Relaxed structures: Nb2Co3Cu

One point defect at a time was put into Nb2Co3Cu: Cu-on-Co antisite; Nb vacancy; Cu-on-Nb antisite. The perfect cell has 24 atoms. Its lattice was held, and the atoms relaxed.

A neutral Cu-on-Co antisite in Nb2Co3Cu (R-3m), 24-atom cell, relaxed in r2SCAN:
{"group": "C2/m", "cell": {"a": 9.432, "b": 9.588, "c": 6.725, "beta": 91.34}, "sites": [["Co", "2b", 0, 0.5, 0], ["Co", "4f", 0.25, 0.25, 0.5], ["Co", "8j", 0.1242, 0.1254, 0.7471], ["Co", "8j", 0.1265, 0.3754, 0.7514], ["Cu", "2a", 0, 0, 0], ["Cu", "4h", 0, 0.2522, 0.5], ["Cu", "4i", 0.2495, 0, 0.9985], ["Nb", "4i", 0.1228, 0.5, 0.3746], ["Nb", "4i", 0.1254, 0, 0.3787], ["Nb", "8j", 0.1263, 0.2547, 0.1282]]}

A neutral Cu-on-Co antisite in Nb2Co3Cu (R-3m), 24-atom cell, relaxed in PBEsol:
{"group": "C2/m", "cell": {"a": 9.39, "b": 9.54, "c": 6.693, "beta": 91.29}, "sites": [["Co", "2b", 0, 0.5, 0], ["Co", "4f", 0.25, 0.25, 0.5], ["Co", "8j", 0.1243, 0.1255, 0.747], ["Co", "8j", 0.1265, 0.3754, 0.7513], ["Cu", "2a", 0, 0, 0], ["Cu", "4h", 0, 0.2521, 0.5], ["Cu", "4i", 0.2495, 0, 0.9986], ["Nb", "4i", 0.123, 0.5, 0.3744], ["Nb", "4i", 0.1258, 0, 0.3791], ["Nb", "8j", 0.1261, 0.2545, 0.1278]]}

A neutral Nb vacancy in Nb2Co3Cu (R-3m), 24-atom cell, spin-polarized, relaxed in r2SCAN:
{"group": "R3m", "cell": {"a": 9.588, "c": 11.455}, "sites": [["Co", "9b", 0.0829, 0.1658, 0.1684], ["Co", "9b", 0.1655, 0.0827, 0.8345], ["Co", "18c", 0.0004, 0.2499, 0.4993], ["Cu", "3a", 0, 0, 0.0015], ["Cu", "9b", 0.1688, 0.3376, 0.3336], ["Nb", "3a", 0, 0, 0.6031], ["Nb", "9b", 0.0009, 0.5004, 0.3779], ["Nb", "9b", 0.1776, 0.3553, 0.9607]]}

A neutral Nb vacancy in Nb2Co3Cu (R-3m), 24-atom cell, spin-polarized, relaxed in PBEsol:
{"group": "R3m", "cell": {"a": 9.54, "c": 11.408}, "sites": [["Co", "9b", 0.0827, 0.1655, 0.162], ["Co", "9b", 0.1633, 0.0816, 0.8276], ["Co", "18c", 0.0021, 0.2566, 0.5047], ["Cu", "3a", 0, 0, 0.9951], ["Cu", "9b", 0.0053, 0.5026, 0.0014], ["Nb", "3a", 0, 0, 0.5935], ["Nb", "9b", 0.0078, 0.5039, 0.3782], ["Nb", "9b", 0.1812, 0.3623, 0.9671]]}

A neutral Cu-on-Nb antisite in Nb2Co3Cu (R-3m), 24-atom cell, spin-polarized, relaxed in r2SCAN:
{"group": "R3m", "cell": {"a": 9.588, "c": 11.455}, "sites": [["Co", "9b", 0.0833, 0.1665, 0.1698], ["Co", "9b", 0.1659, 0.0829, 0.8346], ["Co", "18c", 0.0001, 0.2479, 0.4984], ["Cu", "3a", 0, 0, 0.0022], ["Cu", "3a", 0, 0, 0.3731], ["Cu", "9b", 0.1683, 0.3366, 0.3333], ["Nb", "3a", 0, 0, 0.6138], ["Nb", "9b", 0.167, 0.334, 0.711], ["Nb", "9b", 0.1724, 0.3449, 0.9581]]}

A neutral Cu-on-Nb antisite in Nb2Co3Cu (R-3m), 24-atom cell, spin-polarized, relaxed in PBEsol:
{"group": "R3m", "cell": {"a": 9.54, "c": 11.408}, "sites": [["Co", "9b", 0.0825, 0.1649, 0.1622], ["Co", "9b", 0.1646, 0.0823, 0.8278], ["Co", "18c", 0.0018, 0.2528, 0.5047], ["Cu", "3a", 0, 0, 0.3719], ["Cu", "3a", 0, 0, 0.9949], ["Cu", "9b", 0.0088, 0.5044, 0.0012], ["Nb", "3a", 0, 0, 0.6089], ["Nb", "9b", 0.005, 0.5025, 0.3771], ["Nb", "9b", 0.1736, 0.3472, 0.9637]]}
